Tetragonal Mo2AuGa from first principles

Mo2AuGa was derived from Re2AgAl (P4/mmm; itself made from MnZn by substitution) by replacing Al by Ga, then replacing Ag by Au, then replacing Re by Mo.

Method
The geometry is from PBEsol (GPAW, 550 eV cutoff) under symmetry constraints. Values from revPBE (VASP) follow a separate relaxation.

Computing times, on virtual CPUs of a shared server
Method | k-points | One run
PBEsol (GPAW) | 12×12×5 | 70 s on 2 CPUs
revPBE (VASP) | 12×12×5 | not given
One run is the wall time to compute the 4-atom cell from scratch, at fixed geometry with those k-points, plus any analysis of its bands, orbitals and charges, which differs between methods.

The cell's proportions changed by 38% as it relaxed. A machine-learned potential finds that this structure, once disturbed, distorts and gains at least 16 meV per atom. The Fermi velocity is from interpolated bands, which at times puts it 10 to 20% too low. The density of states is a broadened average over interpolated bands, and can be 20% or more from the value at the Fermi level itself.

Properties
Property | Method and value
Formation energy (eV/atom) | PBEsol gives 0.118, revPBE gives 0.168
Volume per atom (Å³) | PBEsol gives 15.41, revPBE gives 16.12
Density of states at E_F (states/eV per atom) | PBEsol gives 0.64, revPBE gives 0.65
Mean Fermi velocity (10⁵ m/s) | PBEsol gives 4.0, revPBE gives 3.9

It has no band gap in PBEsol, and the states at the Fermi level are mainly Mo d. The machine-learned potential MACE-MPA-0 has no result, as it relaxes the parent to another structure.

Stability
In PBEsol it is unstable against its elements.

Structure
The crystal is tetragonal, P4/mmm (No. 123), with a = 2.731 Å, c = 8.260 Å. Its sites are Ga 1d (1/2, 1/2, 1/2); Au 1c (1/2, 1/2, 0); Mo 2g (0, 0, 0.261).